Relaxed structures: GeSi5N8

In GeSi5N8, every Ge atom was replaced by Zr, Hf or Pb. Each began in the structure of GeSi5N8, and the atoms and the lattice relaxed within its symmetry.

PbSi5N8 (F-43m), held on the lattice of GeSi5N8, relaxed in PBEsol (ABINIT):
{"group": "F-43m", "cell": {"a": 7.821}, "sites": [["N", "16e", 0.1052, 0.1052, 0.6052], ["N", "16e", 0.1321, 0.1321, 0.1321], ["Pb", "4d", 0.25, 0.25, 0.75], ["Si", "4a", 0, 0, 0], ["Si", "16e", 0.1243, 0.1243, 0.3757]]}
